Relaxed structures: MgBe2P2

In MgBe2P2, every Mg atom was replaced by Ca, Hg or Pb. Each began in the structure of MgBe2P2, and the atoms and the lattice relaxed within its symmetry.

MgBe2P2 (P-3m1), relaxed in r2SCAN (VASP):
{"group": "P-3m1", "cell": {"a": 3.644, "c": 6.197}, "sites": [["Be", "2d", "1/3", "2/3", 0.6262], ["Mg", "1a", 0, 0, 0], ["P", "2d", "1/3", "2/3", 0.2667]]}

MgBe2P2 (P-3m1), relaxed in optB88-vdW (VASP):
{"group": "P-3m1", "cell": {"a": 3.649, "c": 6.223}, "sites": [["Be", "2d", "1/3", "2/3", 0.6272], ["Mg", "1a", 0, 0, 0], ["P", "2d", "1/3", "2/3", 0.2668]]}

MgBe2P2 (P-3m1), relaxed in LAK (VASP):
{"group": "P-3m1", "cell": {"a": 3.647, "c": 6.187}, "sites": [["Be", "2d", "1/3", "2/3", 0.6254], ["Mg", "1a", 0, 0, 0], ["P", "2d", "1/3", "2/3", 0.2666]]}

CaBe2P2 (P-3m1), relaxed in optB88-vdW (VASP):
{"group": "P-3m1", "cell": {"a": 3.74, "c": 6.591}, "sites": [["Be", "2d", "1/3", "2/3", 0.6245], ["Ca", "1a", 0, 0, 0], ["P", "2d", "1/3", "2/3", 0.2832]]}

HgBe2P2 (P-3m1), unstable to distortion according to a learned potential, relaxed in PBEsol (ABINIT):
{"group": "P-3m1", "cell": {"a": 3.635, "c": 6.601}, "sites": [["Be", "2d", "1/3", "2/3", 0.6112], ["Hg", "1a", 0, 0, 0], ["P", "2d", "1/3", "2/3", 0.2787]]}

HgBe2P2 (P-3m1), unstable to distortion according to a learned potential, relaxed in optB88-vdW (VASP):
{"group": "P-3m1", "cell": {"a": 3.653, "c": 6.963}, "sites": [["Be", "2d", "1/3", "2/3", 0.6182], ["Hg", "1a", 0, 0, 0], ["P", "2d", "1/3", "2/3", 0.2919]]}

PbBe2P2 (P-3m1), relaxed in PBEsol (ABINIT):
{"group": "P-3m1", "cell": {"a": 3.701, "c": 7.031}, "sites": [["Be", "2d", "1/3", "2/3", 0.6193], ["P", "2d", "1/3", "2/3", 0.298], ["Pb", "1a", 0, 0, 0]]}

PbBe2P2 (P-3m1), relaxed in optB88-vdW (VASP):
{"group": "P-3m1", "cell": {"a": 3.73, "c": 7.175}, "sites": [["Be", "2d", "1/3", "2/3", 0.624], ["P", "2d", "1/3", "2/3", 0.3015], ["Pb", "1a", 0, 0, 0]]}

PbBe2P2 (P-3m1), relaxed in LAK (VASP):
{"group": "P-3m1", "cell": {"a": 3.774, "c": 7.149}, "sites": [["Be", "2d", "1/3", "2/3", 0.6169], ["P", "2d", "1/3", "2/3", 0.3014], ["Pb", "1a", 0, 0, 0]]}
